Ti3Ni3BSi2 (P-62m)

This crystal was modelled from Ti6BSi2 (P-62m) by replacing 50% of the Ti by Ni in an ordered pattern.

PBEsol: plane-wave DFT (VASP), gave the structure
MACE-MPA-0: machine-learned potential, relaxed for itself

Computing times, on virtual CPUs of a shared server
Method | k-points | One run
PBEsol (VASP) | 5×5×9 | not given
r2SCAN (Quantum ESPRESSO) | 5×5×9 | 5.8 min on 6 CPUs
MACE-MPA-0 | n/a | under 1 s on 1 CPU
One run is the wall time to compute the 9-atom cell from scratch, at fixed geometry with those k-points, plus any analysis of its bands, orbitals and charges, which differs between methods.

The cell's proportions changed by 25% as it relaxed. A machine-learned potential finds that this structure, once disturbed, distorts and gains at least 110 meV per atom. The density of states is a broadened average over interpolated bands, and can be 20% or more from the value at the Fermi level itself. The properties listed below are for a state with no moment on Ni.

The crystal is hexagonal (P-62m). Its primitive cell in extended XYZ format, in Å:
9
Lattice="6.8341 0 0 -3.4171 5.9185 0 0 0 2.6651" pbc="T T T"
B 0 0 0
Si 0 3.946 1.333
Si 3.417 1.973 1.333
Ti 1.768 0 1.333
Ti 2.533 4.387 1.333
Ti -0.884 1.531 1.333
Ni 4.165 0 0
Ni 1.335 2.312 0
Ni -2.082 3.607 0

Formation energy (eV/atom): PBEsol gives −0.475, MACE-MPA-0 gives −0.464
Volume per atom (Å³): PBEsol gives 11.98, MACE-MPA-0 gives 12.32
Density of states within 0.4 eV of E_F (states/eV per atom): PBEsol gives 0.84

It has no band gap in PBEsol, and the states at the Fermi level are mainly Ti d and Ni d.

At 0 K, MACE-MPA-0 finds it unstable, with imaginary vibration at the zone centre (down to 114i cm⁻¹).